Relaxed structures: Cd3ZnS3Te

One point defect at a time was put into Cd3ZnS3Te: Zn vacancy (next to 4 S); Te vacancy (next to 2 Cd and 2 Zn). The perfect cell has 32 atoms. Its lattice was held, and the atoms relaxed.

Cd3ZnS3Te (P1), relaxed in r2SCAN:
32
Lattice="0 -8.3976 0 9.1176 -2.0994 0.0158 0.4987 2.0994 10.848" pbc="T T T"
Te 4.388 -6.298 0.91
Te 4.388 -2.1 0.91
Cd 6.113 -8.398 1.447
Cd 6.113 -4.199 1.447
S 0.756 -4.199 2.219
S 0.756 0 2.219
Cd 2.186 -6.298 2.616
Cd 2.186 -2.099 2.616
S 6.76 -8.397 3.902
S 6.76 -4.199 3.902
Cd 8.168 -6.298 4.145
Cd 8.168 -2.099 4.145
Te 3.472 -6.298 5.136
Te 3.472 -2.099 5.136
Zn 5.029 -8.397 5.473
Zn 5.029 -4.199 5.473
S 9.041 -6.298 6.52
S 9.041 -2.099 6.52
Cd 1.289 -6.298 6.897
Cd 1.289 -2.099 6.897
S 5.763 -4.198 7.71
S 5.763 0 7.71
Cd 7.159 -6.298 8.26
Cd 7.159 -2.099 8.26
S 2.243 -6.299 9.241
Cd 3.705 -4.199 9.231
S 2.243 -2.1 9.241
Cd 3.705 -0.001 9.231
S 8.442 -6.298 10.513
S 8.442 -2.1 10.513
Zn 0.509 -6.298 10.824
Zn 0.509 -2.1 10.824

Cd3ZnS3Te (P1), relaxed in PBEsol:
32
Lattice="0 -8.3196 0 9.0426 -2.0799 0.015 0.4937 2.0799 10.7487" pbc="T T T"
Te 4.346 -6.24 0.903
Te 4.346 -2.08 0.903
Cd 6.058 -8.32 1.43
Cd 6.058 -4.16 1.43
S 0.756 -4.16 2.204
S 0.756 0 2.204
Cd 2.168 -6.24 2.597
Cd 2.168 -2.08 2.597
S 6.708 -8.319 3.859
S 6.708 -4.159 3.859
Cd 8.103 -6.239 4.103
Cd 8.103 -2.079 4.103
Te 3.441 -6.24 5.09
Te 3.441 -2.08 5.09
Zn 4.99 -8.319 5.42
Zn 4.99 -4.159 5.42
S 8.966 -6.24 6.46
S 8.966 -2.08 6.46
Cd 1.279 -6.24 6.834
Cd 1.279 -2.08 6.834
S 5.715 -4.159 7.643
S 5.715 0.001 7.643
Cd 7.1 -6.239 8.183
Cd 7.1 -2.079 8.183
Cd 3.675 -4.161 9.145
Cd 3.675 -0.001 9.145
S 2.228 -6.241 9.156
S 2.228 -2.081 9.156
S 8.367 -6.24 10.415
S 8.367 -2.08 10.415
Zn 0.499 -6.24 10.727
Zn 0.499 -2.08 10.727

A neutral Zn vacancy (next to 4 S) in Cd3ZnS3Te (P1), 32-atom cell, relaxed in r2SCAN:
31
Lattice="0 -8.3976 0 9.1176 -2.0994 0.0158 0.4987 2.0994 10.848" pbc="T T T"
Te 4.374 -2.115 0.948
Te 4.352 -6.285 0.955
Cd 6.211 -8.398 1.408
Cd 6.241 -4.202 1.416
S 0.753 -4.197 2.197
S 0.682 -0.011 2.243
Cd 2.05 -6.365 2.585
Cd 2.076 -2.04 2.605
S 6.759 -8.404 3.9
S 6.765 -4.198 3.904
Cd 8.193 -6.304 4.134
Cd 8.228 -2.099 4.187
Te 3.452 -6.301 5.1
Te 3.462 -2.097 5.117
Zn 5.067 -8.391 5.492
Zn 5.05 -4.205 5.461
S 9.068 -6.301 6.507
S 9.066 -2.099 6.559
Cd 1.312 -6.296 6.992
Cd 1.303 -2.103 6.954
S 5.741 -4.194 7.679
S 5.792 -0.002 7.707
Cd 7.183 -6.266 8.27
Cd 7.17 -2.127 8.301
Cd 3.678 -4.255 9.197
Cd 3.699 0.058 9.196
S 2.278 -6.302 9.27
S 2.302 -2.095 9.27
S 8.402 -6.183 10.467
S 8.423 -2.19 10.476
Zn 9.531 -4.193 10.776

A neutral Zn vacancy (next to 4 S) in Cd3ZnS3Te (P1), 32-atom cell, relaxed in PBEsol:
31
Lattice="0 -8.3196 0 9.0426 -2.0799 0.015 0.4937 2.0799 10.7487" pbc="T T T"
Te 4.307 -6.227 0.945
Te 4.328 -2.094 0.945
Cd 6.15 -8.315 1.385
Cd 6.181 -4.167 1.39
S 0.754 -4.158 2.178
S 0.668 -0.009 2.186
Cd 2.034 -6.311 2.574
Cd 2.053 -2.015 2.589
S 6.708 -8.327 3.853
S 6.716 -4.157 3.857
Cd 8.129 -6.246 4.093
Cd 8.171 -2.078 4.135
Te 3.42 -6.245 5.055
Te 3.431 -2.077 5.067
Zn 5.028 -8.313 5.442
Zn 5.01 -4.167 5.406
S 8.994 -6.245 6.449
S 8.992 -2.077 6.494
Cd 1.313 -6.238 6.933
Cd 1.295 -2.082 6.889
S 5.692 -4.158 7.617
S 5.744 -0.002 7.648
Cd 7.127 -6.206 8.2
Cd 7.113 -2.111 8.225
Cd 3.642 -4.224 9.114
Cd 3.666 0.066 9.115
S 2.232 -6.245 9.216
S 2.285 -2.075 9.188
S 8.349 -6.155 10.376
S 8.369 -2.143 10.381
Zn 9.442 -4.155 10.678

A neutral Te vacancy (next to 2 Cd and 2 Zn) in Cd3ZnS3Te (P1), 32-atom cell, relaxed in r2SCAN:
31
Lattice="0 -8.3976 0 9.1176 -2.0994 0.0158 0.4987 2.0994 10.848" pbc="T T T"
Zn 0.023 -4.217 0.027
Te 4.381 -2.089 0.826
Te 4.122 -6.322 1.245
Cd 6.035 -8.329 1.39
Cd 5.994 -4.281 1.37
S 0.802 0.038 2.147
S 0.774 -4.245 2.255
Cd 2.129 -2.109 2.469
Cd 2.185 -6.313 3.469
S 6.79 -8.393 3.852
S 6.672 -4.212 3.888
Cd 8.222 -2.156 4.034
Cd 8.194 -6.248 4.149
Te 3.404 -2.085 5.106
Zn 5.315 -0.366 5.512
Zn 5.268 -3.829 5.633
Cd 1.593 -6.311 6.206
S 9.082 -6.32 6.494
S 9.02 -2.079 6.453
Cd 1.204 -2.079 6.951
S 5.739 0.019 7.709
S 5.716 -4.202 7.835
Cd 7.235 -6.302 8.216
Cd 7.228 -2.079 8.268
S 2.136 -6.279 8.919
Cd 3.593 0.068 9.191
S 2.231 -2.101 9.259
Cd 3.614 -4.264 9.445
S 8.414 -6.283 10.511
S 8.423 -2.113 10.538
Zn 0.543 -6.282 10.732

A neutral Te vacancy (next to 2 Cd and 2 Zn) in Cd3ZnS3Te (P1), 32-atom cell, relaxed in PBEsol:
31
Lattice="0 -8.3196 0 9.0426 -2.0799 0.015 0.4937 2.0799 10.7487" pbc="T T T"
Zn 0.02 -4.175 0.026
Te 4.343 -2.068 0.821
Te 4.069 -6.268 1.24
Cd 5.982 -8.246 1.373
Cd 5.934 -4.248 1.352
S 0.804 0.041 2.133
S 0.785 -4.213 2.24
Cd 2.116 -2.089 2.456
Cd 2.152 -6.261 3.439
S 6.745 -8.31 3.804
S 6.622 -4.176 3.838
Cd 8.148 -2.137 3.993
Cd 8.135 -6.185 4.107
Te 3.368 -2.062 5.056
Zn 5.273 -0.357 5.459
Zn 5.222 -3.796 5.577
Cd 1.569 -6.253 6.162
S 9.013 -6.261 6.435
S 8.947 -2.055 6.392
Cd 1.198 -2.055 6.888
S 5.698 0.018 7.65
S 5.669 -4.166 7.773
Cd 7.176 -6.241 8.14
Cd 7.163 -2.066 8.186
S 2.117 -6.221 8.828
Cd 3.568 0.069 9.106
S 2.219 -2.08 9.173
Cd 3.588 -4.226 9.356
S 8.343 -6.225 10.416
S 8.346 -2.096 10.442
Zn 0.532 -6.228 10.633
